Relaxed structures: MgCdTe2

Hydrostatic pressure was applied to MgCdTe2. The atoms and the lattice relaxed at each pressure.

MgCdTe2 (P-4m2), relaxed in r2SCAN (VASP):
{"group": "P-4m2", "cell": {"a": 4.611, "c": 6.484}, "sites": [["Cd", "1c", 0.5, 0.5, 0.5], ["Mg", "1a", 0, 0, 0], ["Te", "2g", 0, 0.5, 0.2438]]}

MgCdTe2 (P-4m2), at 0.5 GPa, relaxed in r2SCAN (VASP):
{"group": "P-4m2", "cell": {"a": 4.592, "c": 6.456}, "sites": [["Cd", "1c", 0.5, 0.5, 0.5], ["Mg", "1a", 0, 0, 0], ["Te", "2g", 0, 0.5, 0.2436]]}

MgCdTe2 (P-4m2), at 0.5 GPa, relaxed in PBEsol (VASP):
{"group": "P-4m2", "cell": {"a": 4.563, "c": 6.411}, "sites": [["Cd", "1c", 0.5, 0.5, 0.5], ["Mg", "1a", 0, 0, 0], ["Te", "2g", 0, 0.5, 0.2459]]}

MgCdTe2 (P-4m2), at 0.5 GPa, relaxed in HSE06 (VASP):
{"group": "P-4m2", "cell": {"a": 4.591, "c": 6.46}, "sites": [["Cd", "1c", 0.5, 0.5, 0.5], ["Mg", "1a", 0, 0, 0], ["Te", "2g", 0, 0.5, 0.2437]]}

MgCdTe2 (P-4m2), at 1 GPa, relaxed in r2SCAN (VASP):
{"group": "P-4m2", "cell": {"a": 4.575, "c": 6.429}, "sites": [["Cd", "1c", 0.5, 0.5, 0.5], ["Mg", "1a", 0, 0, 0], ["Te", "2g", 0, 0.5, 0.2434]]}

MgCdTe2 (P-4m2), at 1 GPa, relaxed in PBEsol (VASP):
{"group": "P-4m2", "cell": {"a": 4.546, "c": 6.383}, "sites": [["Cd", "1c", 0.5, 0.5, 0.5], ["Mg", "1a", 0, 0, 0], ["Te", "2g", 0, 0.5, 0.2456]]}

MgCdTe2 (P-4m2), at 1 GPa, relaxed in HSE06 (VASP):
{"group": "P-4m2", "cell": {"a": 4.574, "c": 6.432}, "sites": [["Cd", "1c", 0.5, 0.5, 0.5], ["Mg", "1a", 0, 0, 0], ["Te", "2g", 0, 0.5, 0.2435]]}

MgCdTe2 (P-4m2), at 1.5 GPa, relaxed in r2SCAN (VASP):
{"group": "P-4m2", "cell": {"a": 4.559, "c": 6.402}, "sites": [["Cd", "1c", 0.5, 0.5, 0.5], ["Mg", "1a", 0, 0, 0], ["Te", "2g", 0, 0.5, 0.2432]]}

MgCdTe2 (P-4m2), at 1.5 GPa, relaxed in PBEsol (VASP):
{"group": "P-4m2", "cell": {"a": 4.53, "c": 6.356}, "sites": [["Cd", "1c", 0.5, 0.5, 0.5], ["Mg", "1a", 0, 0, 0], ["Te", "2g", 0, 0.5, 0.2454]]}

MgCdTe2 (P-4m2), at 1.5 GPa, relaxed in HSE06 (VASP):
{"group": "P-4m2", "cell": {"a": 4.557, "c": 6.405}, "sites": [["Cd", "1c", 0.5, 0.5, 0.5], ["Mg", "1a", 0, 0, 0], ["Te", "2g", 0, 0.5, 0.2433]]}
